Relaxed structures: HfSnS3Se

One point defect at a time was put into HfSnS3Se: Se interstitial; Sn interstitial. The perfect cell has 24 atoms. Its lattice was held, and the atoms relaxed.

A neutral Se interstitial in HfSnS3Se (P3m1), 24-atom cell, relaxed in PBE+D3(BJ) (VASP):
25
Lattice="3.6625 -6.3437 0 -7.3251 0 0 0 0 -11.7051" pbc="T T T"
S -1.733 -5.453 -10.499
S 0.029 -2.224 -10.473
S -3.661 -2.198 -10.434
Se 1.821 -5.384 -10.258
S -3.158 -4.424 -8.184
Se -1.762 -2.797 -7.509
Se 1.509 -3.074 -7.367
Se -0.325 -0.319 -7.358
Se -0.254 -6.296 -7.315
Hf -3.89 -4.218 -5.911
Hf -0.186 -4.216 -5.705
Hf -5.688 -1.081 -5.666
Hf -2.086 -0.956 -5.551
S -2.102 -5.214 -4.422
S -3.883 -2.193 -4.351
S 1.653 -5.166 -4.328
S -0.235 -2.093 -4.273
S -1.853 -3.278 -1.679
S 1.867 -3.287 -1.695
S -3.621 -0.115 -1.73
S -0.006 -0.072 -1.678
Sn 0.02 -4.331 -0.268
Sn -5.47 -1.172 -0.274
Sn -3.627 -4.337 -0.163
Sn -1.817 -1.17 -0.204

A neutral Sn interstitial in HfSnS3Se (P3m1), 24-atom cell, relaxed in PBE+D3(BJ) (VASP):
{"group": "P3m1", "cell": {"a": 7.325, "c": 11.705}, "sites": [["Hf", "1a", 0, 0, 0.4716], ["Hf", "3d", 0.0066, 0.5033, 0.4733], ["S", "1b", "1/3", "2/3", 0.1412], ["S", "1c", "2/3", "1/3", 0.359], ["S", "1c", "2/3", "1/3", 0.8872], ["S", "3d", 0.1652, 0.3305, 0.3545], ["S", "3d", 0.1739, 0.3477, 0.8889], ["S", "3d", 0.3423, 0.1711, 0.1464], ["Se", "1b", "1/3", "2/3", 0.6163], ["Se", "3d", 0.3478, 0.1739, 0.6129], ["Sn", "1a", 0, 0, 0.0355], ["Sn", "1a", 0, 0, 0.7586], ["Sn", "3d", 0.5023, 0.0045, 0.0186]]}
